Relaxed structures from a DFT study of Gd on Ti's site in TiO2 (P42/mnm)

They can include metastable forms and reference structures, such as a clean host or a free molecule. Learned potentials proposed many of the starting structures, and made any amorphous part.

A periodic cell (GdO52Ti25, charge -1), relaxed in r2SCAN:
78
Lattice="9.1927 0 -2.9531 0 4.5963 -8.8593 4.5963 9.1927 0" pbc="T T T"
O 8.262 10.055 -10.35
Ti 6.864 6.932 -10.296
O 10.088 8.269 -10.304
Ti 11.484 11.429 -10.33
O 10.088 12.87 -10.311
O 8.194 5.585 -9.962
Ti 4.617 4.625 -8.853
O 10.628 5.989 -8.85
O 1.575 6.071 -8.856
O 3.256 7.845 -8.857
Ti 4.64 9.199 -8.854
O 5.987 10.637 -8.858
O 10.551 10.574 -8.851
O 7.764 12.423 -8.863
O 12.375 12.362 -8.865
Ti 9.235 4.593 -8.778
O 5.927 6.039 -8.817
O 7.749 7.845 -8.821
Ti 9.132 9.231 -8.85
O 12.887 10.098 -7.459
O 5.484 3.703 -7.404
O 3.708 5.503 -7.36
Ti 6.941 6.86 -7.354
Ti 11.457 6.925 -7.383
Ti 2.328 6.959 -7.372
O 5.513 8.312 -7.395
O 10.078 8.288 -7.378
O 3.703 10.088 -7.39
O 8.273 10.09 -7.375
Ti 11.505 11.492 -7.411
Ti 6.865 11.571 -7.364
O 8.296 5.508 -7.308
O 0.92 3.668 -7.228
O 3.234 3.188 -5.886
O 7.737 3.246 -5.946
Ti 9.196 4.528 -5.867
Ti 4.567 4.592 -5.925
O 6 5.986 -5.899
O 10.574 5.967 -5.92
O 3.217 7.804 -5.885
O 7.797 7.79 -5.893
Ti 4.641 9.187 -5.931
Ti 9.179 9.21 -5.913
O 6.029 10.574 -5.886
O 10.517 10.623 -5.944
O 12.793 10.189 -4.802
Ti 6.813 2.309 -4.469
O 5.52 8.276 -4.487
O 10.099 8.273 -4.456
Ti 2.317 2.243 -4.402
O 0.905 3.656 -4.362
O 5.506 3.705 -4.417
O 10.101 3.661 -4.424
O 8.275 5.447 -4.397
O 3.702 5.499 -4.439
Ti 11.448 6.83 -4.44
Ti 6.9 6.854 -4.43
O 8.328 10.089 -4.402
Gd 8.98 0.222 -2.955
O 6.116 1.305 -2.955
O 7.869 3.049 -2.952
O 3.23 3.215 -2.969
Ti 4.565 4.644 -2.971
O 10.547 5.921 -2.954
O 5.997 5.989 -2.965
O 12.273 7.66 -2.955
O 3.194 7.755 -2.962
O 7.836 7.768 -2.967
Ti 4.582 9.166 -3.032
O 1.453 1.382 -2.95
Ti 9.175 4.569 -2.922
Ti 9.217 9.121 -2.947
O 5.519 8.27 -1.629
O 3.752 0.914 -1.513
Ti 2.372 2.313 -1.476
O 5.515 3.717 -1.493
O 3.699 5.492 -1.484
Ti 6.831 6.969 -1.473

A periodic cell (GdO52Ti25, charge +1), relaxed in r2SCAN:
78
Lattice="9.1927 0 -2.9531 0 4.5963 -8.8593 4.5963 9.1927 0" pbc="T T T"
Ti 6.84 6.989 -10.256
O 10.078 8.172 -10.322
O 8.281 10.038 -10.329
Ti 11.452 11.392 -10.284
O 10.107 12.85 -10.312
O 8.236 5.694 -9.882
Ti 4.619 4.663 -8.89
O 3.116 7.672 -8.869
Ti 4.588 9.207 -8.862
O 5.937 10.653 -8.889
O 7.814 12.392 -8.864
O 12.382 12.368 -8.885
Ti 9.276 4.638 -8.778
O 5.938 6.038 -8.799
O 7.713 7.887 -8.793
Ti 9.168 9.155 -8.78
O 10.562 10.549 -8.831
O 12.896 10.126 -7.465
O 5.493 3.738 -7.412
O 3.663 5.498 -7.388
O 5.468 8.281 -7.406
O 10.09 8.272 -7.353
O 3.658 10.011 -7.388
O 8.28 10.077 -7.388
Ti 6.81 11.646 -7.409
Ti 11.485 11.551 -7.423
O 0.894 3.741 -7.282
O 8.3 5.523 -7.285
Ti 6.918 6.86 -7.325
Ti 11.464 6.897 -7.241
Ti 2.453 7.023 -7.177
O 10.505 10.652 -5.954
O 3.231 3.21 -5.944
O 7.705 3.279 -5.944
Ti 9.123 4.544 -5.862
Ti 4.575 4.59 -5.937
O 1.489 6.006 -5.862
O 5.984 5.999 -5.88
O 10.576 5.952 -5.893
O 7.779 7.803 -5.868
Ti 4.734 9.242 -5.944
Ti 9.154 9.276 -5.906
O 6.03 10.602 -5.943
O 3.24 7.829 -5.811
O 12.79 10.276 -4.829
Ti 6.772 2.324 -4.473
O 5.521 8.3 -4.473
O 10.123 8.268 -4.468
Ti 2.32 2.32 -4.436
O 10.074 3.578 -4.406
O 0.905 3.689 -4.36
O 5.482 3.732 -4.397
O 8.258 5.432 -4.371
O 3.695 5.502 -4.431
Ti 11.389 6.809 -4.363
Ti 6.91 6.905 -4.421
O 8.36 10.108 -4.4
O 1.444 1.399 -3.094
Ti 4.534 9.259 -3.082
O 3.217 3.198 -2.989
Ti 4.583 4.72 -2.964
O 7.852 7.763 -2.957
Ti 9.258 9.117 -2.96
Gd 8.689 0.257 -2.909
O 6.235 1.237 -2.946
O 7.827 3.079 -2.931
Ti 9.217 4.462 -2.948
O 10.512 5.908 -2.925
O 5.921 6.111 -2.878
O 12.322 7.559 -2.942
O 3.27 7.745 -2.884
O 3.882 0.969 -1.576
Ti 2.393 2.283 -1.586
O 5.468 3.706 -1.49
O 3.622 5.406 -1.463
Ti 7.044 6.823 -1.449
O 5.737 8.687 -1.433
O 1.562 0.699 -0.693

A periodic cell (GdO52Ti25, charge +1), relaxed in r2SCAN:
78
Lattice="9.1927 0 -2.9531 0 4.5963 -8.8593 4.5963 9.1927 0" pbc="T T T"
Ti 6.52 6.89 -10.36
Ti 11.472 11.435 -10.407
O 10.135 8.28 -10.331
O 8.23 9.989 -10.302
O 10.065 12.836 -10.313
O 8.321 6.137 -9.726
O 7.981 7.393 -9.041
Ti 4.555 4.543 -8.863
O 1.562 6.041 -8.853
O 3.274 7.815 -8.854
Ti 9.293 9.3 -8.866
O 7.743 12.408 -8.851
O 12.381 12.478 -8.9
O 5.906 6.002 -8.824
Ti 4.55 9.221 -8.809
O 10.592 10.595 -8.844
O 5.937 10.657 -8.837
Ti 9.312 4.555 -8.618
O 12.918 10.127 -7.462
O 5.489 3.696 -7.417
O 3.717 5.48 -7.355
Ti 2.358 6.874 -7.354
O 5.584 8.313 -7.428
O 10.092 8.275 -7.389
O 8.23 9.983 -7.45
O 3.704 10.091 -7.359
Ti 11.607 11.531 -7.439
Ti 6.748 11.609 -7.355
O 8.301 5.474 -7.272
Ti 6.839 6.781 -7.262
O 0.859 3.742 -7.243
Ti 9.163 9.219 -5.978
O 10.514 10.634 -5.985
O 3.221 3.166 -5.908
O 7.735 3.262 -5.935
Ti 4.575 4.498 -5.939
O 5.998 5.949 -5.875
O 1.485 5.973 -5.875
O 10.592 5.966 -5.916
O 3.243 7.805 -5.894
O 7.78 7.76 -5.905
Ti 4.669 9.19 -5.888
O 6.024 10.59 -5.885
Ti 9.237 4.624 -5.766
O 12.812 10.201 -4.795
Ti 6.817 2.34 -4.56
O 3.704 5.503 -4.464
O 5.531 8.279 -4.467
O 10.068 8.25 -4.482
Ti 2.376 2.211 -4.374
O 10.094 3.648 -4.395
O 5.471 3.686 -4.387
O 8.273 5.462 -4.364
Ti 6.93 6.883 -4.378
Ti 11.412 6.861 -4.422
Ti 2.337 6.967 -4.428
O 8.349 10.086 -4.41
O 0.921 3.657 -4.325
O 6.199 1.183 -2.965
O 7.813 3.031 -2.964
O 3.219 3.223 -2.962
Ti 4.497 4.711 -2.985
O 12.288 7.715 -2.954
O 3.215 7.761 -2.952
Ti 9.201 9.076 -2.962
Ti 4.625 9.154 -2.952
O 1.481 1.365 -2.946
Ti 9.092 4.457 -2.859
O 10.546 5.948 -2.945
O 5.964 6.025 -2.948
O 7.802 7.77 -2.929
Gd 8.814 0.413 -2.836
O 3.806 0.943 -1.539
Ti 2.36 2.31 -1.454
O 5.501 3.777 -1.488
O 3.675 5.498 -1.467
O 5.472 8.319 -1.504
Ti 6.748 6.957 -1.426

A periodic cell (GdO52Ti25, charge -1), relaxed in r2SCAN:
78
Lattice="9.1927 0 -2.9531 0 4.5963 -8.8593 4.5963 9.1927 0" pbc="T T T"
Ti 6.939 6.849 -10.331
O 10.097 8.287 -10.32
O 8.282 10.066 -10.325
Ti 11.43 11.449 -10.333
O 10.061 12.873 -10.303
O 8.26 5.536 -10.141
Ti 4.593 4.643 -8.856
O 10.61 6.024 -8.853
O 1.544 6.13 -8.857
O 3.255 7.865 -8.857
Ti 4.62 9.222 -8.889
O 5.951 10.709 -8.857
O 12.354 12.395 -8.863
O 7.715 12.462 -8.858
Gd 4.738 13.647 -8.861
Ti 9.194 4.605 -8.769
O 5.955 6.022 -8.838
O 7.789 7.808 -8.84
Ti 9.201 9.153 -8.84
O 10.562 10.571 -8.842
O 12.893 10.121 -7.452
O 5.48 3.701 -7.408
O 3.703 5.51 -7.357
Ti 2.345 6.943 -7.363
Ti 6.896 6.914 -7.374
O 5.524 8.332 -7.409
O 10.094 8.288 -7.374
O 3.701 10.12 -7.388
O 8.29 10.08 -7.387
Ti 11.481 11.518 -7.403
O 8.282 5.51 -7.322
Ti 6.948 11.487 -7.342
O 0.996 3.613 -7.05
O 3.276 3.166 -5.871
O 7.765 3.217 -5.931
Ti 4.605 4.574 -5.896
Ti 9.169 4.583 -5.872
O 6.001 5.996 -5.915
O 10.58 5.977 -5.926
O 3.225 7.817 -5.888
O 7.801 7.799 -5.91
Ti 4.609 9.228 -5.949
Ti 9.209 9.201 -5.892
O 6.056 10.547 -5.869
O 10.556 10.605 -5.928
O 12.86 10.134 -4.626
O 5.509 8.281 -4.499
O 10.094 8.285 -4.45
Ti 6.921 2.239 -4.446
Ti 2.3 2.289 -4.399
O 0.91 3.683 -4.356
O 5.523 3.701 -4.434
O 10.097 3.689 -4.424
O 3.717 5.5 -4.435
O 8.284 5.47 -4.414
Ti 11.465 6.847 -4.448
Ti 2.315 6.874 -4.429
Ti 6.883 6.902 -4.45
O 8.315 10.083 -4.407
O 7.816 3.142 -2.953
O 3.246 3.217 -2.965
Ti 4.658 4.585 -2.966
O 10.542 5.934 -2.954
O 6.043 5.953 -2.987
O 12.226 7.698 -2.952
O 3.178 7.788 -2.959
O 7.869 7.751 -2.991
Ti 4.586 9.194 -3.045
Ti 9.194 9.165 -2.951
O 1.43 1.418 -2.947
O 6.038 1.359 -2.948
Ti 9.176 4.582 -2.943
O 5.597 8.21 -1.81
O 3.716 0.917 -1.499
Ti 2.35 2.36 -1.478
O 5.532 3.73 -1.468
O 3.713 5.516 -1.502
Ti 6.935 6.885 -1.502

A periodic cell (GdO52Ti25, charge -1), relaxed in r2SCAN:
78
Lattice="9.1927 0 -2.9531 0 4.5963 -8.8593 4.5963 9.1927 0" pbc="T T T"
Ti 6.918 6.844 -10.328
O 10.105 8.265 -10.314
O 8.284 10.044 -10.332
Ti 11.435 11.415 -10.341
O 10.085 12.857 -10.305
O 8.246 5.535 -10.086
Ti 4.606 4.631 -8.855
O 10.626 5.997 -8.851
O 1.564 6.09 -8.86
O 3.271 7.838 -8.858
Ti 4.637 9.183 -8.876
O 5.976 10.661 -8.856
O 7.755 12.42 -8.86
O 12.374 12.365 -8.864
Gd 4.642 13.741 -8.857
Ti 9.227 4.581 -8.766
O 5.954 6.01 -8.829
O 7.788 7.8 -8.832
Ti 9.193 9.149 -8.828
O 10.568 10.555 -8.841
O 12.902 10.091 -7.452
O 5.493 3.685 -7.403
O 3.714 5.483 -7.355
Ti 2.351 6.938 -7.376
Ti 6.929 6.886 -7.37
O 5.534 8.305 -7.404
O 10.101 8.27 -7.374
O 3.709 10.089 -7.388
O 8.296 10.062 -7.378
Ti 6.941 11.49 -7.362
Ti 11.51 11.503 -7.415
O 8.298 5.487 -7.321
O 0.994 3.61 -7.107
Ti 4.635 9.213 -5.95
O 3.278 3.152 -5.873
O 7.769 3.204 -5.934
Ti 4.617 4.555 -5.904
Ti 9.188 4.55 -5.858
O 6.011 5.977 -5.908
O 10.586 5.955 -5.926
O 3.237 7.791 -5.887
O 7.812 7.774 -5.902
Ti 9.224 9.187 -5.89
O 6.058 10.537 -5.874
O 10.554 10.591 -5.929
O 12.85 10.134 -4.675
Ti 6.895 2.239 -4.457
Ti 11.472 6.814 -4.45
O 5.524 8.26 -4.493
O 10.109 8.261 -4.45
Ti 2.324 2.26 -4.407
O 0.922 3.658 -4.361
O 5.532 3.681 -4.428
O 10.11 3.662 -4.423
O 8.29 5.444 -4.41
O 3.72 5.481 -4.435
Ti 2.328 6.863 -4.438
Ti 6.889 6.871 -4.45
O 8.327 10.063 -4.405
O 7.837 3.103 -2.951
O 3.255 3.192 -2.966
Ti 4.642 4.58 -2.968
O 6.037 5.944 -2.981
O 10.548 5.91 -2.952
O 7.87 7.734 -2.983
O 12.25 7.654 -2.954
O 3.193 7.759 -2.955
Ti 4.595 9.167 -3.042
O 6.063 1.329 -2.949
O 1.447 1.389 -2.949
Ti 9.167 4.558 -2.927
Ti 9.2 9.121 -2.949
O 5.588 8.211 -1.752
O 3.733 0.892 -1.5
Ti 2.344 2.325 -1.488
O 5.536 3.707 -1.477
O 3.718 5.484 -1.499
Ti 6.909 6.881 -1.493

A periodic cell (GdO128Ti63, charge -1), relaxed in r2SCAN:
192
Lattice="-9.1927 -9.1927 0 9.1927 -9.1927 0 0 -9.1927 11.8124" pbc="T T T"
O -1.325 -15.293 0.003
O 3.235 -15.143 0.001
Ti 0.021 -13.805 0.002
Ti -4.656 -13.726 0.002
O -3.205 -12.384 0.002
O 1.41 -12.406 0.004
O 5.958 -12.426 0.002
O -6.028 -10.556 0.002
O -1.394 -10.595 0.002
O 3.215 -10.6 0.001
Ti -4.594 -9.192 0.003
Ti 0.005 -9.193 0.001
Ti 4.614 -9.219 0.003
O 6.101 -7.864 0
O -3.195 -7.795 0.002
O 1.405 -7.795 0.002
O -7.642 -7.704 0.004
O -1.394 -5.992 0.001
O 3.195 -5.984 0.002
Ti -4.59 -4.596 0.001
Ti 0.011 -4.594 0
O 1.37 -3.16 0.002
O -1.488 -1.54 0.001
Ti -2.332 -16.035 1.517
Ti 2.341 -16.044 1.487
O -3.708 -14.672 1.462
O 0.91 -14.693 1.499
O -5.507 -12.873 1.487
O -0.905 -12.908 1.458
O 3.7 -12.887 1.49
Ti -2.299 -11.49 1.475
Ti 2.313 -11.496 1.485
Ti 6.889 -11.532 1.495
Ti -6.946 -11.428 1.492
O -3.697 -10.098 1.473
O 0.908 -10.096 1.466
O 5.503 -10.098 1.497
O -5.468 -8.279 1.488
O -0.896 -8.292 1.47
O 3.718 -8.286 1.457
Ti -2.297 -6.886 1.475
Ti 2.306 -6.895 1.477
O -3.689 -5.499 1.487
O 0.911 -5.492 1.473
O -0.905 -3.719 1.488
O -8.274 -10.109 1.647
O -0.999 -17.383 1.85
O 1.398 -12.389 2.949
O -1.393 -10.596 2.942
O 3.202 -10.587 2.95
Ti 0.008 -9.194 2.936
O 1.408 -7.795 2.942
Ti 0.03 -18.384 3.043
O 1.435 -16.981 2.971
O -3.266 -16.934 2.997
O 3.22 -15.173 2.985
O -1.447 -15.115 2.996
Ti -4.601 -13.78 2.954
Ti -0.016 -13.777 2.965
Ti 4.602 -13.784 2.962
O -7.784 -12.405 2.977
O -3.193 -12.394 2.95
O 5.987 -12.406 2.985
O -5.976 -10.596 2.977
O 7.794 -10.621 2.971
Ti -4.6 -9.192 2.957
Ti 4.611 -9.174 2.957
O -3.193 -7.796 2.95
O -1.392 -5.995 2.95
O 3.206 -5.996 2.95
Ti 0.017 -4.595 2.963
O 3.703 -17.489 4.436
Ti 2.298 -16.088 4.439
O -3.704 -14.677 4.44
O 0.894 -14.694 4.429
O 5.501 -14.689 4.436
O -5.493 -12.888 4.433
O -0.885 -12.871 4.439
O 3.697 -12.885 4.433
O 8.302 -12.891 4.437
Ti -6.881 -11.499 4.445
Ti -2.301 -11.487 4.43
Ti 2.312 -11.493 4.426
Ti 6.907 -11.482 4.436
O -3.685 -10.09 4.431
O 0.908 -10.097 4.399
O 5.507 -10.082 4.43
O -0.898 -8.29 4.399
O 3.684 -8.304 4.438
Ti -2.301 -6.891 4.416
Ti 2.307 -6.893 4.432
O 0.902 -5.505 4.433
O 0.914 -19.296 4.514
O -0.909 -17.469 4.524
Ti -2.287 -16.091 4.461
Ti 0.006 -22.976 5.911
O -1.397 -19.786 5.923
O -3.208 -16.978 5.923
O 1.405 -16.984 5.922
O 5.984 -16.978 5.89
O -5.992 -15.185 5.899
O -1.403 -15.173 5.923
O 3.201 -15.185 5.918
O 7.788 -15.173 5.892
Ti -4.587 -13.798 5.902
Ti 0.011 -13.787 5.909
Ti 4.606 -13.791 5.911
O -7.782 -12.403 5.919
O -3.197 -12.39 5.898
O 1.411 -12.402 5.898
O 5.997 -12.39 5.917
O -5.979 -10.6 5.92
O -1.398 -10.594 5.894
O 3.213 -10.599 5.899
Ti -4.593 -9.196 5.907
Ti 0.004 -9.192 5.864
Ti 4.597 -9.194 5.906
O 1.404 -7.792 5.893
Ti 0.003 -18.387 5.952
O 0.913 -10.102 7.302
O -0.912 -8.28 7.29
O -0.885 -22.067 7.379
Ti -2.291 -20.693 7.386
Ti 2.309 -20.693 7.396
O -3.683 -19.283 7.382
O 0.908 -19.289 7.416
O -5.489 -17.49 7.38
O -0.898 -17.483 7.416
O 3.684 -17.497 7.377
Ti -6.898 -16.099 7.382
Ti -2.3 -16.082 7.398
Ti 2.304 -16.088 7.387
Ti 6.896 -16.077 7.355
O -8.299 -14.697 7.386
O -3.692 -14.69 7.38
O 0.902 -14.698 7.382
O 5.486 -14.677 7.374
O -5.495 -12.886 7.382
O -0.893 -12.892 7.38
O 3.698 -12.887 7.382
Ti -2.292 -11.488 7.378
Ti 2.305 -11.495 7.378
O -3.688 -10.084 7.386
O -7.759 -16.984 8.845
O 5.924 -16.935 8.82
O -5.976 -15.175 8.831
O 7.744 -15.117 8.819
O -3.207 -12.409 8.831
O 1.407 -12.406 8.84
O -1.401 -10.623 8.844
O 3.218 -10.597 8.84
Ti -0.005 -9.208 8.772
Ti -0.008 -22.999 8.863
O -3.194 -21.588 8.865
O 1.398 -21.585 8.868
O -1.393 -19.79 8.874
O 3.2 -19.781 8.868
Ti -4.59 -18.402 8.853
Ti 0.004 -18.388 8.88
Ti 4.597 -18.374 8.857
O -3.192 -16.99 8.864
O 1.407 -16.989 8.874
O -1.392 -15.188 8.865
O 3.206 -15.189 8.866
Ti -4.597 -13.79 8.852
Ti 0.011 -13.785 8.856
Ti 4.582 -13.772 8.863
O 8.192 -17.381 9.965
O 0.919 -10.11 10.167
O 0.907 -23.888 10.321
O 3.699 -22.08 10.326
Ti -2.294 -20.689 10.341
Ti 2.304 -20.697 10.337
O -3.696 -19.292 10.343
O 0.907 -19.29 10.349
O 5.503 -19.292 10.318
O -5.468 -17.474 10.326
O -0.897 -17.485 10.345
Ti -6.844 -16.077 10.324
Ti -2.301 -16.082 10.338
Ti 2.307 -16.088 10.341
Ti 6.836 -16.051 10.299
O -3.691 -14.693 10.327
O 0.911 -14.684 10.342
O -0.907 -12.912 10.326
O 3.685 -12.875 10.328
Ti -2.325 -11.539 10.33
Ti 2.235 -11.424 10.33
O -0.904 -22.102 10.359
O 3.718 -17.479 10.358
O 5.484 -14.672 10.352
Gd -0.204 -27.366 11.809

A periodic cell (GdO128Ti63, charge +1), relaxed in r2SCAN:
192
Lattice="-9.1927 -9.1927 0 9.1927 -9.1927 0 0 -9.1927 11.8124" pbc="T T T"
Ti -0.057 -13.876 0.007
O -3.221 -12.376 -0.001
O 1.394 -12.403 0.003
O 7.71 -10.664 0
O -1.381 -10.613 0.014
O -6.04 -10.536 0.019
Ti -0.002 -9.192 0.036
O -3.19 -7.792 0.011
O 1.408 -7.793 0.007
O -7.668 -7.715 0.01
O -5.938 -5.97 -0.001
O -1.388 -5.993 0.009
O 3.184 -5.957 0.005
Ti -4.579 -4.606 0.015
Ti 0.009 -4.592 0.002
O 1.354 -3.133 0.016
Gd -0.39 -17.963 0.103
Ti -2.665 -16.053 1.437
Ti 2.299 -11.503 1.433
O 3.744 -8.262 1.435
Ti 2.382 -16.089 1.489
O 0.952 -14.693 1.455
O -3.742 -14.615 1.453
O -0.939 -12.993 1.494
O 3.703 -12.877 1.485
O -5.543 -12.838 1.496
Ti -2.297 -11.511 1.478
Ti 6.891 -11.525 1.466
Ti -7.026 -11.352 1.5
O -3.685 -10.103 1.476
O 0.915 -10.099 1.476
O 5.474 -10.118 1.492
O -5.447 -8.282 1.49
O -0.898 -8.297 1.482
Ti -2.29 -6.883 1.487
Ti 2.301 -6.889 1.473
O -3.678 -5.487 1.493
O 0.915 -5.476 1.477
O -0.904 -3.699 1.49
O -8.347 -10.017 1.613
O -0.864 -16.835 2.08
O -1.195 -15.589 2.775
Ti 0.153 -13.75 2.934
O -3.224 -12.379 2.942
O 1.402 -12.399 2.945
O -1.372 -10.629 2.944
O 3.18 -10.589 2.946
O 7.79 -10.509 2.934
O 1.412 -7.794 2.937
O -3.282 -16.966 2.974
O 1.492 -17.011 2.996
O 3.23 -15.162 2.982
Ti 4.612 -13.757 2.964
Ti -4.661 -13.734 2.958
O -7.798 -12.367 2.978
O 6.01 -12.381 2.988
O -5.997 -10.572 2.98
Ti -4.577 -9.212 2.963
Ti 0.008 -9.202 2.962
Ti 4.546 -9.232 2.953
O -3.186 -7.791 2.952
O -1.386 -5.987 2.952
O 3.214 -5.985 2.951
Ti 0.016 -4.586 2.961
Ti 0.112 -18.429 3.182
O 3.733 -17.486 4.441
Ti 2.347 -16.083 4.447
O -3.632 -14.684 4.385
O 0.911 -14.713 4.423
O 5.504 -14.676 4.432
O -0.944 -13.007 4.357
O 3.694 -12.871 4.428
O 8.311 -12.857 4.425
Ti -6.841 -11.538 4.447
Ti -2.293 -11.52 4.421
Ti 6.921 -11.447 4.426
O -3.672 -10.103 4.431
O 0.918 -10.094 4.404
O 5.497 -10.079 4.427
O -0.901 -8.294 4.404
O 3.676 -8.312 4.44
Ti -2.293 -6.883 4.403
Ti 2.301 -6.896 4.433
O 0.907 -5.488 4.427
O 0.933 -19.293 4.544
Ti -2.377 -16.192 4.549
O -5.485 -12.897 4.452
Ti 2.319 -11.482 4.463
O -0.908 -17.507 4.552
Ti 0.012 -22.956 5.907
O -1.39 -19.773 5.934
O -3.214 -17.012 5.942
O 1.413 -16.985 5.927
O 5.987 -16.97 5.884
O -5.962 -15.192 5.885
O -1.411 -15.221 5.901
O 3.213 -15.178 5.929
O 7.791 -15.162 5.884
Ti -4.537 -13.841 5.927
Ti -0.017 -13.81 5.891
Ti 4.622 -13.779 5.906
O -7.773 -12.391 5.917
O -3.19 -12.407 5.893
O 1.374 -12.398 5.883
O 6.002 -12.368 5.899
O -5.968 -10.6 5.913
O -1.373 -10.629 5.873
O 3.194 -10.607 5.909
Ti -4.574 -9.188 5.907
Ti 0.005 -9.195 5.888
Ti 4.555 -9.23 5.915
O 1.404 -7.783 5.894
Ti -0.002 -18.357 6.041
Ti 6.919 -16.097 7.317
O 0.908 -10.094 7.32
O -0.916 -8.279 7.297
O -0.882 -22.061 7.374
Ti -2.291 -20.688 7.383
Ti 2.354 -20.672 7.381
O -3.703 -19.295 7.387
O 0.919 -19.294 7.435
O -5.484 -17.485 7.376
O -0.891 -17.476 7.447
O 3.688 -17.503 7.373
Ti -6.895 -16.08 7.384
Ti 2.299 -16.083 7.391
O -8.296 -14.689 7.377
O -3.675 -14.702 7.389
O 0.896 -14.697 7.378
O 5.485 -14.656 7.37
O -5.472 -12.897 7.363
O -0.903 -12.918 7.365
O 3.682 -12.873 7.38
Ti -2.285 -11.487 7.377
Ti 2.269 -11.515 7.413
O -3.672 -10.081 7.384
Ti -2.268 -16.062 7.464
O -7.744 -16.987 8.836
O 5.922 -16.921 8.808
O -5.975 -15.167 8.837
O 7.733 -15.098 8.8
Ti 4.587 -13.772 8.836
O -3.199 -12.404 8.832
O -1.383 -10.626 8.837
O 3.168 -10.565 8.849
Ti 0.017 -9.197 8.83
Ti 0.019 -22.967 8.861
O -3.192 -21.587 8.868
O 1.408 -21.596 8.856
O -1.391 -19.786 8.878
O 3.203 -19.787 8.871
Ti -4.601 -18.397 8.852
Ti 0.026 -18.406 8.934
Ti 4.598 -18.365 8.851
O -3.185 -16.99 8.87
O 1.413 -16.988 8.885
O -1.385 -15.191 8.879
O 3.205 -15.18 8.866
Ti -4.6 -13.775 8.876
Ti 0.013 -13.777 8.86
O 1.367 -12.366 8.865
O 8.196 -17.348 9.962
Ti 6.83 -15.965 10.208
O 0.891 -23.902 10.317
O 3.701 -22.082 10.335
Ti -2.289 -20.69 10.339
Ti 2.28 -20.733 10.323
O -3.699 -19.293 10.342
O 5.495 -19.3 10.306
O -5.463 -17.474 10.333
Ti -6.853 -16.082 10.335
Ti 2.315 -16.079 10.345
O -3.68 -14.689 10.331
O 0.913 -14.671 10.342
O -0.906 -12.908 10.332
O 3.653 -12.83 10.303
Ti -2.303 -11.513 10.325
O 0.854 -10.028 10.299
O -0.903 -22.105 10.354
O 0.914 -19.297 10.365
O -0.894 -17.491 10.362
O 3.733 -17.468 10.366
Ti -2.308 -16.094 10.372
O 5.447 -14.657 10.366
Ti 2.176 -11.344 10.364
O -1.376 -24.505 11.798
O 3.205 -19.801 11.804
Ti 4.58 -18.461 11.799
Ti -4.582 -18.397 11.81
O 6.179 -17.154 11.801
Ti 4.445 -13.625 11.772
O -3.215 -12.416 11.811
